Relaxed structures: ZrHfSe4

Films of ZrHfSe4 with (100) faces were cut to different thicknesses. Each has the bulk's composition, and bare surfaces. The in-plane lattice was held at the bulk's, and all atoms relaxed.

The (100) surface of ZrHfSe4 (I-4m2), 10.5 Å film, relaxed in PBEsol (VASP):
24
Lattice="10.9195 0 0 0 5.2712 0 0 0 20.9069" pbc="T T F"
Se 2.94 2.636 6.049
Se 5.277 0 6.115
Se 7.933 2.636 6.328
Se 0.207 0 6.388
Zr 2.712 0 6.78
Hf 5.45 2.636 6.769
Hf 10.874 0 8.909
Zr 8.256 2.636 8.85
Se 8.295 0 9.136
Se 5.572 2.636 9.228
Se 10.854 2.636 9.152
Se 2.606 0 9.255
Se 0.112 0 11.678
Se 8.066 2.636 11.652
Se 5.395 0 11.755
Se 2.835 2.636 11.771
Hf 5.414 2.636 11.998
Zr 2.796 0 12.057
Hf 10.91 0 14.138
Zr 8.172 2.636 14.127
Se 5.667 2.636 14.519
Se 2.473 0 14.579
Se 10.737 2.636 14.791
Se 8.4 0 14.858
